Crystal record: ZnIn2GeO6 (P-3m1)

This crystal was modelled from ZnGa2GeO6 (P-3m1; itself made from InGaO3 by substitution) by replacing Ga by In.

How was it computed?
Structure relaxed by r2SCAN+D3(BJ) in our DFT code. Also run on that structure: the hybrid HSE06+D3(BJ) (VASP). Relaxed separately: rVV10 (our DFT code).

Computing times, on virtual CPUs of a shared Intel Xeon server
Method | k-points | One run
r2SCAN+D3(BJ) (our DFT code) | 9×9×2 | 43 s on 1 CPU
rVV10 (our DFT code) | 9×9×2 | 31 s on 1 CPU
r2SCAN+D3(BJ)-ATM (our DFT code) | 9×9×2 | 24 s on 1 CPU
HSE06+D3(BJ) (VASP) | 7×7×2 | not given
One run is the wall time to compute the 10-atom cell from scratch, at fixed geometry with those k-points, plus any analysis of its bands, orbitals and charges, which differs between methods. Semilocal runs correct the energies, forces and stresses of HSE06+D3(BJ) (VASP) for a coarse k-mesh, and a single run's time leaves them out.

A machine-learned potential finds that this structure, once disturbed, distorts and gains at least 78 meV per atom. The HSE06+D3(BJ) k-mesh is coarse, which can put its gap about 0.1 eV off.

Where are the atoms?
The crystal is trigonal (P-3m1). Its primitive cell in fractional coordinates:
a, b, c = 3.186, 3.186, 14.089 Å; α, β, γ = 90°, 90°, 120°
O 0.3333 0.6667 0.425
O 0.6667 0.3333 0.9404
O 0.6667 0.3333 0.575
O 0.3333 0.6667 0.0596
O 0 0 0.2215
O 0 0 0.7785
Zn 0 0 0.5
In 0.6667 0.3333 0.7168
In 0.3333 0.6667 0.2832
Ge 0 0 0

What does the calculation predict?
Property | r2SCAN+D3(BJ) | HSE06+D3(BJ) | rVV10
Band gap (eV) | 0.00 | 0.74 | 0.00
Formation energy (eV/atom) | −1.415 | n/a | −1.345
Volume per atom (Å³) | 12.38 | n/a | 13.04
Bulk modulus (GPa) | n/a | n/a | 85
Shear modulus (GPa) | n/a | n/a | 12
Highest TO phonon at Γ (cm⁻¹) | 697 | n/a | 623

It has no band gap in r2SCAN+D3(BJ).

What is known of its stability?
At 0 K, r2SCAN+D3(BJ) finds it unstable, with imaginary vibration at the zone centre (down to 35i cm⁻¹), though rVV10 finds no imaginary vibration at the zone centre.